Relaxed structures: NaGeNO

Shear strain was applied to NaGeNO between [001] and [010]. The strain is the decrease of the right angle between them, in hundredths of a radian. Indices refer to the conventional cell of the ordered crystal (Pca21). Only the atoms relaxed in the strained cells.

NaGeNO (Pca21), +1.5% shear strain between [001] and [010], relaxed in PBEsol (GPAW) (doubtful):
{"group": "Pc", "cell": {"a": 7.43, "b": 5.616, "c": 5.05, "beta": 90.86}, "sites": [["Ge", "2a", 0.1104, 0.168, 0.4963], ["Ge", "2a", 0.8898, 0.3319, 0.9932], ["N", "2a", 0.0738, 0.139, 0.861], ["N", "2a", 0.9258, 0.3611, 0.3591], ["Na", "2a", 0.3726, 0.3205, 0.9642], ["Na", "2a", 0.628, 0.1795, 0.4609], ["O", "2a", 0.3292, 0.2682, 0.4365], ["O", "2a", 0.6704, 0.2315, 0.9288]]}

NaGeNO (Pca21), +3% shear strain between [001] and [010], relaxed in PBEsol (GPAW) (doubtful):
{"group": "Pc", "cell": {"a": 7.431, "b": 5.616, "c": 5.05, "beta": 91.72}, "sites": [["Ge", "2a", 0.1105, 0.1679, 0.498], ["Ge", "2a", 0.8898, 0.3318, 0.9917], ["N", "2a", 0.0737, 0.1391, 0.8619], ["N", "2a", 0.9257, 0.3612, 0.3583], ["Na", "2a", 0.373, 0.3207, 0.9655], ["Na", "2a", 0.6282, 0.1793, 0.4591], ["O", "2a", 0.329, 0.268, 0.4404], ["O", "2a", 0.6701, 0.2314, 0.9251]]}

NaGeNO (Pca21), +4.5% shear strain between [001] and [010], relaxed in PBEsol (GPAW) (doubtful):
{"group": "Pc", "cell": {"a": 7.432, "b": 5.616, "c": 5.051, "beta": 92.58}, "sites": [["Ge", "2a", 0.1106, 0.1678, 0.4997], ["Ge", "2a", 0.8899, 0.3318, 0.9902], ["N", "2a", 0.0735, 0.1392, 0.8629], ["N", "2a", 0.9255, 0.3612, 0.3574], ["Na", "2a", 0.3734, 0.321, 0.9667], ["Na", "2a", 0.6284, 0.179, 0.4572], ["O", "2a", 0.3289, 0.2678, 0.4444], ["O", "2a", 0.6698, 0.2313, 0.9214]]}
